Crystal record: TiAu4Al (Cmmm)

TiAu4Al was modelled from TiCu4Al (Cmmm) by replacing Cu by Au.

Method
r2SCAN: meta-GGA DFT (our DFT code), gave the structure
HSE06: hybrid DFT (our DFT code), relaxed for itself
PBEsol: plane-wave DFT (our DFT code), relaxed for itself
MACE-MPA-0: machine-learned potential, relaxed for itself

Computing times, on virtual CPUs of a shared AMD EPYC server
Method | k-points | One run
r2SCAN (our DFT code) | 10×10×9 | 64 s on 1 CPU
r2SCAN (VASP) | 10×10×9 | not given
PBEsol (our DFT code) | 10×10×9 | 54 s on 1 CPU
TM (VASP) | 10×10×9 | not given
r2SCAN+SOC (our DFT code) | 10×10×9 | 2.2 min on 2 CPUs
HSEsol (our DFT code) | 8×8×7 | 43 s on 6 CPUs
HSE06 (our DFT code) | 8×8×7 | 49 s on 6 CPUs
MACE-MPA-0 | n/a | under 1 s on 1 CPU
One run is the wall time to compute the 6-atom cell from scratch, at fixed geometry with those k-points, plus any analysis of its bands, orbitals and charges, which differs between methods.

HSE06 tends to make a metal's bands too wide and its moments too large, so a GGA is often nearer to measurement. The density of states is a broadened average over interpolated bands, and can be 20% or more from the value at the Fermi level itself.

Structure
Orthorhombic, Cmmm (No. 65), with a = 4.810 Å, b = 8.584 Å, c = 4.811 Å
Al 2c (0, 1/2, 1/2)
Ti 2a (0, 0, 0)
Au 4i (0, 0.338, 0), 4j (0, 0.161, 1/2)

Stability
At 0 K, r2SCAN finds no imaginary vibration at the zone centre.

Properties
Property | r2SCAN | HSE06 | PBEsol | MACE-MPA-0
Formation energy (eV/atom) | −0.433 | −0.425 | −0.459 | −0.391
Volume per atom (Å³) | 16.55 | 16.49 | 16.25 | 16.90
Bulk modulus (GPa) | n/a | n/a | 170 | 162
Density of states at E_F (states/eV per atom) | 0.25 | 0.17 | 0.29 | n/a
Shear modulus (GPa) | n/a | n/a | 48 | 51
Debye temperature from elasticity (K) | n/a | n/a | 240 | 248
Highest phonon at Γ (cm⁻¹) | 231 | 239 | 236 | 237

It has no band gap in r2SCAN, and the states at the Fermi level are mainly Ti d. It has none in HSEsol or HSE06 either.